Relaxed structures: Sb2SeTe2

Sheets with different numbers of (0001) layers were taken from layered Sb2SeTe2, stacked as in the bulk. Each sheet stands free in vacuum, and its atoms and in-plane lattice relaxed.

A sheet of Sb2SeTe2 (R3m), 1 layer, relaxed in r2SCAN+D3(BJ) (VASP):
5
Lattice="4.1768 0 0 -2.0884 3.6172 0 0 0 20.2467" pbc="T T F"
Te 0 2.411 6.491
Sb 2.088 1.206 8.241
Te 0 0 10.269
Sb 0 2.411 12.295
Se 2.088 1.206 13.745

A sheet of Sb2SeTe2 (R3m), 2 layers, relaxed in r2SCAN+D3(BJ) (VASP):
10
Lattice="4.1849 0 0 -2.0925 3.6242 0 0 0 29.9631" pbc="T T F"
Te 0 2.416 6.308
Sb 2.092 1.208 8.052
Te 0 0 10.08
Sb 0 2.416 12.092
Se 2.092 1.208 13.551
Te 0 0 16.405
Sb 0 2.416 18.156
Te 2.092 1.208 20.177
Sb 0 0 22.203
Se 0 2.416 23.643

A sheet of Sb2SeTe2 (R3m), 3 layers, relaxed in r2SCAN+D3(BJ) (VASP):
15
Lattice="4.1888 0 0 -2.0944 3.6276 0 0 0 39.6795" pbc="T T F"
Te 0 2.418 6.141
Sb 2.094 1.209 7.882
Te 0 0 9.907
Sb 0 2.418 11.915
Se 2.094 1.209 13.373
Te 0 0 16.218
Sb 0 2.418 17.963
Te 2.094 1.209 19.985
Sb 0 0 21.998
Se 0 2.418 23.451
Te 2.094 1.209 26.302
Sb 0 0 28.051
Te 0 2.418 30.068
Sb 2.094 1.209 32.09
Se 0 0 33.529
